Relaxed structures: In2Al3N5

A uniaxial stress strained In2Al3N5 along [11-20]. Positive strain is tensile. Indices refer to the conventional cell of the ordered crystal (R-3m). The atoms and the rest of the lattice relaxed, so that the only stress is the imposed one.

In2Al3N5 (R-3m), relaxed in r2SCAN (VASP):
{"group": "R-3m", "cell": {"a": 3.031, "c": 37.668}, "sites": [["Al", "3b", 0, 0, 0.5], ["Al", "6c", 0, 0, 0.3026], ["In", "6c", 0, 0, 0.0987], ["N", "3a", 0, 0, 0], ["N", "6c", 0, 0, 0.1961], ["N", "6c", 0, 0, 0.3933]]}

In2Al3N5 (R-3m), relaxed in PBEsol (VASP):
{"group": "R-3m", "cell": {"a": 3.032, "c": 37.652}, "sites": [["Al", "3b", 0, 0, 0.5], ["Al", "6c", 0, 0, 0.3026], ["In", "6c", 0, 0, 0.0987], ["N", "3a", 0, 0, 0], ["N", "6c", 0, 0, 0.196], ["N", "6c", 0, 0, 0.3934]]}

In2Al3N5 (R-3m), -1% uniaxial strain along [11-20], relaxed in r2SCAN (VASP):
{"group": "C2/m", "cell": {"a": 5.269, "b": 3.001, "c": 12.701, "beta": 98.25}, "sites": [["Al", "2d", 0, 0.5, 0.5], ["Al", "4i", 0.1953, 0.5, 0.0921], ["In", "4i", 0.0978, 0, 0.2959], ["N", "2a", 0, 0, 0], ["N", "4i", 0.1093, 0.5, 0.8201], ["N", "4i", 0.1949, 0, 0.5881]]}

In2Al3N5 (R-3m), -1% uniaxial strain along [11-20], relaxed in PBEsol (VASP):
{"group": "C2/m", "cell": {"a": 5.27, "b": 3.002, "c": 12.696, "beta": 98.22}, "sites": [["Al", "2d", 0, 0.5, 0.5], ["Al", "4i", 0.1954, 0.5, 0.0923], ["In", "4i", 0.0979, 0, 0.296], ["N", "2a", 0, 0, 0], ["N", "4i", 0.1091, 0.5, 0.82], ["N", "4i", 0.195, 0, 0.5881]]}

In2Al3N5 (R-3m), +1% uniaxial strain along [11-20], relaxed in r2SCAN (VASP):
{"group": "C2/m", "cell": {"a": 5.232, "b": 3.061, "c": 12.655, "beta": 97.62}, "sites": [["Al", "2d", 0, 0.5, 0.5], ["Al", "4i", 0.1994, 0.5, 0.0922], ["In", "4i", 0.0995, 0, 0.296], ["N", "2a", 0, 0, 0], ["N", "4i", 0.1041, 0.5, 0.8199], ["N", "4i", 0.1971, 0, 0.5882]]}

In2Al3N5 (R-3m), +1% uniaxial strain along [11-20], relaxed in PBEsol (VASP):
{"group": "C2/m", "cell": {"a": 5.235, "b": 3.063, "c": 12.649, "beta": 97.67}, "sites": [["Al", "2d", 0, 0.5, 0.5], ["Al", "4i", 0.1994, 0.5, 0.0924], ["In", "4i", 0.0995, 0, 0.2961], ["N", "2a", 0, 0, 0], ["N", "4i", 0.1042, 0.5, 0.8198], ["N", "4i", 0.197, 0, 0.5882]]}

In2Al3N5 (R-3m), +2% uniaxial strain along [11-20], relaxed in r2SCAN (VASP):
{"group": "C2/m", "cell": {"a": 5.216, "b": 3.092, "c": 12.633, "beta": 97.31}, "sites": [["Al", "2d", 0, 0.5, 0.5], ["Al", "4i", 0.2013, 0.5, 0.0922], ["In", "4i", 0.1002, 0, 0.296], ["N", "2a", 0, 0, 0], ["N", "4i", 0.1016, 0.5, 0.8198], ["N", "4i", 0.1981, 0, 0.5883]]}

In2Al3N5 (R-3m), +2% uniaxial strain along [11-20], relaxed in PBEsol (VASP):
{"group": "C2/m", "cell": {"a": 5.219, "b": 3.093, "c": 12.627, "beta": 97.39}, "sites": [["Al", "2d", 0, 0.5, 0.5], ["Al", "4i", 0.2012, 0.5, 0.0924], ["In", "4i", 0.1002, 0, 0.2961], ["N", "2a", 0, 0, 0], ["N", "4i", 0.1018, 0.5, 0.8197], ["N", "4i", 0.1979, 0, 0.5882]]}

In2Al3N5 (R-3m), +2% uniaxial strain along [11-20], other dimensions held, relaxed in r2SCAN (VASP):
{"group": "C2/m", "cell": {"a": 5.25, "b": 3.092, "c": 12.678, "beta": 97.93}, "sites": [["Al", "2d", 0, 0.5, 0.5], ["Al", "4i", 0.2004, 0.5, 0.0922], ["In", "4i", 0.0999, 0, 0.2961], ["N", "2a", 0, 0, 0], ["N", "4i", 0.1022, 0.5, 0.8197], ["N", "4i", 0.1981, 0, 0.5883]]}

In2Al3N5 (R-3m), +2% uniaxial strain along [11-20], other dimensions held, relaxed in PBEsol (VASP):
{"group": "C2/m", "cell": {"a": 5.252, "b": 3.093, "c": 12.672, "beta": 97.94}, "sites": [["Al", "2d", 0, 0.5, 0.5], ["Al", "4i", 0.2004, 0.5, 0.0925], ["In", "4i", 0.0999, 0, 0.2962], ["N", "2a", 0, 0, 0], ["N", "4i", 0.1023, 0.5, 0.8196], ["N", "4i", 0.198, 0, 0.5882]]}
